Relaxed structures: Ni3Zn3GaSb

Hydrostatic pressure was applied to Ni3Zn3GaSb. The atoms and the lattice relaxed at each pressure.

Ni3Zn3GaSb (Amm2), relaxed in LDA (CP2K):
{"group": "Amm2", "cell": {"a": 4.173, "b": 5.385, "c": 9.363}, "sites": [["Ga", "2b", 0.5, 0, 0.6953], ["Ni", "2a", 0, 0, 0.8319], ["Ni", "4e", 0.5, 0.2487, 0.4224], ["Sb", "2a", 0, 0, 0.3349], ["Zn", "2b", 0.5, 0, 0.1354], ["Zn", "4d", 0, 0.2496, 0.0789]]}

Ni3Zn3GaSb (Amm2), at 4 GPa, relaxed in PBEsol (Quantum ESPRESSO):
{"group": "Amm2", "cell": {"a": 4.211, "b": 5.347, "c": 9.273}, "sites": [["Ga", "2b", 0.5, 0, 0.6902], ["Ni", "2a", 0, 0, 0.8301], ["Ni", "4e", 0.5, 0.2473, 0.4219], ["Sb", "2a", 0, 0, 0.3362], ["Zn", "2b", 0.5, 0, 0.1404], ["Zn", "4d", 0, 0.2474, 0.0796]]}

Ni3Zn3GaSb (Amm2), at 4 GPa, relaxed in LDA (CP2K):
{"group": "Amm2", "cell": {"a": 4.169, "b": 5.323, "c": 9.219}, "sites": [["Ga", "2b", 0.5, 0, 0.6916], ["Ni", "2a", 0, 0, 0.8304], ["Ni", "4e", 0.5, 0.2489, 0.4223], ["Sb", "2a", 0, 0, 0.3356], ["Zn", "2b", 0.5, 0, 0.1392], ["Zn", "4d", 0, 0.2478, 0.0793]]}

Ni3Zn3GaSb (Amm2), at 8 GPa, relaxed in PBEsol (Quantum ESPRESSO):
{"group": "Amm2", "cell": {"a": 4.19, "b": 5.294, "c": 9.177}, "sites": [["Ga", "2b", 0.5, 0, 0.6882], ["Ni", "2a", 0, 0, 0.8297], ["Ni", "4e", 0.5, 0.2476, 0.4218], ["Sb", "2a", 0, 0, 0.3364], ["Zn", "2b", 0.5, 0, 0.1425], ["Zn", "4d", 0, 0.2467, 0.0798]]}

Ni3Zn3GaSb (Amm2), at 8 GPa, relaxed in LDA (CP2K):
{"group": "Amm2", "cell": {"a": 4.153, "b": 5.273, "c": 9.12}, "sites": [["Ga", "2b", 0.5, 0, 0.6893], ["Ni", "2a", 0, 0, 0.8299], ["Ni", "4e", 0.5, 0.2491, 0.4221], ["Sb", "2a", 0, 0, 0.336], ["Zn", "2b", 0.5, 0, 0.1416], ["Zn", "4d", 0, 0.2469, 0.0796]]}

Ni3Zn3GaSb (Amm2), at 12 GPa, relaxed in PBEsol (Quantum ESPRESSO):
{"group": "Amm2", "cell": {"a": 4.168, "b": 5.251, "c": 9.095}, "sites": [["Ga", "2b", 0.5, 0, 0.6866], ["Ni", "2a", 0, 0, 0.8294], ["Ni", "4e", 0.5, 0.2479, 0.4216], ["Sb", "2a", 0, 0, 0.3366], ["Zn", "2b", 0.5, 0, 0.1441], ["Zn", "4d", 0, 0.2463, 0.08]]}

Ni3Zn3GaSb (Amm2), at 12 GPa, relaxed in LDA (CP2K):
{"group": "Amm2", "cell": {"a": 4.136, "b": 5.231, "c": 9.04}, "sites": [["Ga", "2b", 0.5, 0, 0.6875], ["Ni", "2a", 0, 0, 0.8295], ["Ni", "4e", 0.5, 0.2493, 0.4219], ["Sb", "2a", 0, 0, 0.3362], ["Zn", "2b", 0.5, 0, 0.1433], ["Zn", "4d", 0, 0.2464, 0.0798]]}
